Relaxed structures: Ta2Al3

Superlattices of Ta2Al3 and Ta2Si3 were built with (010) interfaces. Each has n planes of Al and then n of Si, and n was varied. Indices refer to the conventional cell of the ordered crystal (C2/m). On the tetragonal axes of the simpler crystal in which Al and Ta aren't told apart, (010) is of the type {001}. Each stands free: its atoms and lattice relaxed, so the two kinds of layer share one in-plane lattice. The two pure crystals are given unstrained, in the same structure.

Ta2Al3 (C2/m), relaxed in r2SCAN (VASP):
{"group": "C2/m", "cell": {"a": 9.377, "b": 3.676, "c": 6.466, "beta": 132.6}, "sites": [["Al", "2a", 0, 0, 0], ["Al", "4i", 0.1981, 0, 0.7966], ["Ta", "4i", 0.0957, 0.5, 0.3792]]}

Ta2Al3 (C2/m), relaxed in PBEsol (GPAW):
{"group": "C2/m", "cell": {"a": 9.371, "b": 3.657, "c": 6.468, "beta": 132.58}, "sites": [["Al", "2a", 0, 0, 0], ["Al", "4i", 0.1976, 0, 0.7951], ["Ta", "4i", 0.0959, 0.5, 0.38]]}

Ta4Al3Si3 (P2/m), 1 + 1 superlattice, relaxed in PBEsol (GPAW):
{"group": "P2/m", "cell": {"a": 6.222, "b": 3.667, "c": 6.777, "beta": 90.1}, "sites": [["Al", "1h", 0.5, 0.5, 0.5], ["Al", "2n", 0.0944, 0.5, 0.6948], ["Si", "1a", 0, 0, 0], ["Si", "2m", 0.4096, 0, 0.7979], ["Ta", "2m", 0.2218, 0, 0.4137], ["Ta", "2n", 0.2803, 0.5, 0.0769]]}

Ta4Al3Si3 (P2/c), 2 + 2 superlattice, relaxed in PBEsol (GPAW):
{"group": "P2/c", "cell": {"a": 6.218, "b": 7.391, "c": 9.162, "beta": 132.39}, "sites": [["Al", "2e", 0, 0.3799, 0.75], ["Al", "4g", 0.398, 0.3734, 0.5582], ["Si", "2e", 0, 0.1322, 0.25], ["Si", "4g", 0.3869, 0.1248, 0.0459], ["Ta", "4g", 0.1983, 0.1096, 0.6739], ["Ta", "4g", 0.1998, 0.3601, 0.1662]]}

Ta2Si3 (C2/m), unstable to distortion according to a learned potential, relaxed in r2SCAN (VASP):
{"group": "C2/m", "cell": {"a": 8.952, "b": 3.54, "c": 6.31, "beta": 131.53}, "sites": [["Si", "2a", 0, 0, 0], ["Si", "4i", 0.2008, 0, 0.6167], ["Ta", "4i", 0.0682, 0.5, 0.7923]]}

Ta2Si3 (C2/m), unstable to distortion according to a learned potential, relaxed in PBEsol (GPAW):
{"group": "C2/m", "cell": {"a": 8.945, "b": 3.526, "c": 6.317, "beta": 131.75}, "sites": [["Si", "2a", 0, 0, 0], ["Si", "4i", 0.2019, 0, 0.618], ["Ta", "4i", 0.0691, 0.5, 0.7914]]}
